Relaxed structures: Co3PtNi3

Films of Co3PtNi3 with (0001) faces were cut to different thicknesses. Each has the bulk's composition, and bare surfaces. Indices refer to the conventional cell of the ordered crystal (P63/m). The in-plane lattice was held at the bulk's, and all atoms relaxed.

Co3PtNi3 (P63/m), spin-polarized, relaxed in PBEsol:
{"group": "P6_3/m", "cell": {"a": 6.657, "c": 4.083}, "sites": [["Co", "6h", 0.093, 0.4715, 0.25], ["Ni", "6h", 0.0388, 0.2303, 0.75], ["Pt", "2d", "1/3", "2/3", 0.75]]}

The (0001) surface of Co3PtNi3 (P63/m), 4.1 Å film, spin-polarized, relaxed in r2SCAN:
14
Lattice="6.7053 0 0 -3.3526 5.8069 0 0 0 15.0403" pbc="T T F"
Pt 0 3.871 6.318
Co 3.844 0.592 6.58
Ni -0.465 1.357 6.555
Co 1.943 2.182 6.58
Co 4.271 3.033 6.58
Ni 2.41 4.726 6.555
Ni -1.945 5.532 6.555
Ni 5.298 0.275 8.485
Ni 0.942 1.081 8.485
Co -0.918 2.774 8.46
Co 1.41 3.625 8.46
Ni 3.818 4.45 8.485
Co -0.492 5.215 8.46
Pt 3.353 1.936 8.722

The (0001) surface of Co3PtNi3 (P63/m), 4.1 Å film, spin-polarized, relaxed in PBEsol:
14
Lattice="6.6565 0 0 -3.3283 5.7647 0 0 0 15.0403" pbc="T T F"
Pt 0 3.843 6.388
Ni -0.498 1.343 6.547
Ni 2.415 4.662 6.547
Ni -1.916 5.525 6.547
Co 3.821 0.563 6.59
Co 1.905 2.174 6.59
Co 4.259 3.027 6.59
Ni 5.245 0.24 8.494
Ni 0.913 1.103 8.494
Co -0.93 2.737 8.45
Co 1.423 3.59 8.45
Ni 3.827 4.422 8.494
Co -0.492 5.202 8.45
Pt 3.328 1.922 8.652

The (0001) surface of Co3PtNi3 (P63/m), 6.1 Å film, spin-polarized, relaxed in r2SCAN:
21
Lattice="6.7053 0 0 -3.3526 5.8069 0 0 0 17.0807" pbc="T T F"
Pt 0 3.871 6.394
Co 3.868 0.53 6.532
Co 1.877 2.192 6.532
Co 4.312 3.085 6.532
Ni -0.505 1.353 6.572
Ni 2.433 4.693 6.572
Ni -1.929 5.567 6.572
Ni 5.311 0.238 8.54
Ni 0.903 1.088 8.54
Pt 3.353 1.936 8.54
Co -0.933 2.765 8.54
Co 1.424 3.616 8.54
Ni 3.843 4.481 8.54
Co -0.491 5.233 8.54
Co 3.868 0.53 10.549
Ni -0.505 1.353 10.509
Co 1.877 2.192 10.549
Co 4.312 3.085 10.549
Ni 2.433 4.693 10.509
Ni -1.929 5.567 10.509
Pt 0 3.871 10.687

The (0001) surface of Co3PtNi3 (P63/m), 6.1 Å film, spin-polarized, relaxed in PBEsol:
21
Lattice="6.6565 0 0 -3.3283 5.7647 0 0 0 17.0807" pbc="T T F"
Pt 0 3.843 6.435
Co 3.829 0.54 6.544
Co 1.881 2.178 6.544
Co 4.274 3.046 6.544
Ni -0.512 1.347 6.568
Ni 2.418 4.648 6.568
Ni -1.906 5.535 6.568
Ni 5.25 0.232 8.54
Ni 0.905 1.102 8.54
Pt 3.328 1.922 8.54
Co -0.932 2.747 8.54
Co 1.415 3.584 8.54
Ni 3.831 4.43 8.54
Co -0.484 5.198 8.54
Co 3.829 0.54 10.537
Ni -0.512 1.347 10.513
Co 1.881 2.178 10.537
Co 4.274 3.046 10.537
Ni 2.418 4.648 10.513
Ni -1.906 5.535 10.513
Pt 0 3.843 10.645

The (0001) surface of Co3PtNi3 (P63/m), 8.2 Å film, spin-polarized, relaxed in r2SCAN:
28
Lattice="6.7053 0 0 -3.3526 5.8069 0 0 0 19.121" pbc="T T F"
Pt 0 3.871 6.367
Co 3.877 0.537 6.528
Co 1.879 2.181 6.528
Co 4.302 3.089 6.528
Ni -0.476 1.343 6.56
Ni 2.428 4.723 6.56
Ni -1.951 5.548 6.56
Ni 5.307 0.24 8.542
Ni 0.907 1.091 8.542
Co -0.949 2.756 8.495
Co 1.44 3.607 8.495
Ni 3.844 4.476 8.542
Co -0.491 5.251 8.495
Pt 3.353 1.936 8.556
Co 3.844 0.556 10.626
Ni -0.492 1.331 10.579
Co 1.912 2.2 10.626
Co 4.302 3.051 10.626
Pt 0 3.871 10.565
Ni 2.446 4.716 10.579
Ni -1.954 5.567 10.579
Ni 5.304 0.259 12.561
Ni 0.925 1.084 12.561
Co -0.95 2.718 12.593
Co 1.474 3.625 12.593
Ni 3.829 4.464 12.561
Co -0.524 5.27 12.593
Pt 3.353 1.936 12.754

The (0001) surface of Co3PtNi3 (P63/m), 8.2 Å film, spin-polarized, relaxed in PBEsol:
28
Lattice="6.6565 0 0 -3.3283 5.7647 0 0 0 19.121" pbc="T T F"
Pt 0 3.843 6.427
Co 3.836 0.544 6.546
Co 1.881 2.171 6.546
Co 4.267 3.05 6.546
Ni -0.505 1.339 6.566
Ni 2.422 4.658 6.566
Ni -1.916 5.533 6.566
Co -0.942 2.732 8.507
Co 1.433 3.583 8.507
Co -0.491 5.215 8.507
Ni 5.246 0.23 8.555
Ni 0.905 1.106 8.555
Pt 3.328 1.922 8.561
Ni 3.834 4.428 8.555
Co 3.82 0.55 10.614
Ni -0.506 1.336 10.566
Co 1.895 2.182 10.614
Co 4.27 3.033 10.614
Pt 0 3.843 10.56
Ni 2.424 4.659 10.566
Ni -1.918 5.534 10.566
Ni 5.245 0.232 12.555
Ni 0.907 1.107 12.555
Co -0.939 2.714 12.575
Co 1.447 3.594 12.575
Ni 3.833 4.426 12.555
Co -0.508 5.221 12.575
Pt 3.328 1.922 12.694

The (0001) surface of Co3PtNi3 (P63/m), 10.2 Å film, spin-polarized, relaxed in r2SCAN:
35
Lattice="6.7053 0 0 -3.3526 5.8069 0 0 0 21.1613" pbc="T T F"
Pt 0 3.871 6.365
Co 3.884 0.533 6.506
Co 1.872 2.177 6.506
Co 4.302 3.097 6.506
Ni -0.488 1.345 6.563
Ni 2.432 4.711 6.563
Ni -1.944 5.558 6.563
Ni 5.312 0.236 8.55
Ni 0.901 1.089 8.55
Pt 3.353 1.936 8.523
Co -0.946 2.759 8.492
Co 1.437 3.608 8.492
Ni 3.845 4.483 8.55
Co -0.49 5.247 8.492
Co 3.844 0.538 10.581
Ni -0.509 1.338 10.581
Co 1.896 2.209 10.581
Co 4.318 3.06 10.581
Pt 0 3.871 10.581
Ni 2.448 4.697 10.581
Ni -1.94 5.579 10.581
Ni 5.312 0.236 12.612
Ni 0.901 1.089 12.612
Pt 3.353 1.936 12.638
Ni 3.845 4.483 12.612
Co -0.946 2.759 12.669
Co 1.437 3.608 12.669
Co -0.49 5.247 12.669
Ni -0.488 1.345 14.599
Ni 2.432 4.711 14.599
Ni -1.944 5.558 14.599
Co 3.884 0.533 14.655
Co 1.872 2.177 14.655
Co 4.302 3.097 14.655
Pt 0 3.871 14.796

The (0001) surface of Co3PtNi3 (P63/m), 10.2 Å film, spin-polarized, relaxed in PBEsol:
35
Lattice="6.6565 0 0 -3.3283 5.7647 0 0 0 21.1613" pbc="T T F"
Pt 0 3.843 6.422
Co 3.837 0.541 6.542
Co 1.878 2.171 6.542
Co 4.269 3.053 6.542
Ni -0.51 1.34 6.567
Ni 2.423 4.653 6.567
Ni -1.913 5.536 6.567
Pt 3.328 1.922 8.547
Co -0.938 2.735 8.508
Co 1.428 3.585 8.508
Co -0.491 5.209 8.508
Ni 5.249 0.228 8.555
Ni 0.901 1.105 8.555
Ni 3.835 4.432 8.555
Co 3.823 0.534 10.581
Ni -0.509 1.338 10.581
Co 1.879 2.187 10.581
Co 4.282 3.044 10.581
Pt 0 3.843 10.581
Ni 2.424 4.655 10.581
Ni -1.915 5.537 10.581
Ni 5.249 0.228 12.607
Ni 0.901 1.105 12.607
Pt 3.328 1.922 12.614
Ni 3.835 4.432 12.607
Co -0.938 2.735 12.654
Co 1.428 3.585 12.654
Co -0.491 5.209 12.654
Co 3.837 0.541 14.619
Ni -0.51 1.34 14.595
Co 1.878 2.171 14.619
Co 4.269 3.053 14.619
Ni 2.423 4.653 14.595
Ni -1.913 5.536 14.595
Pt 0 3.843 14.739
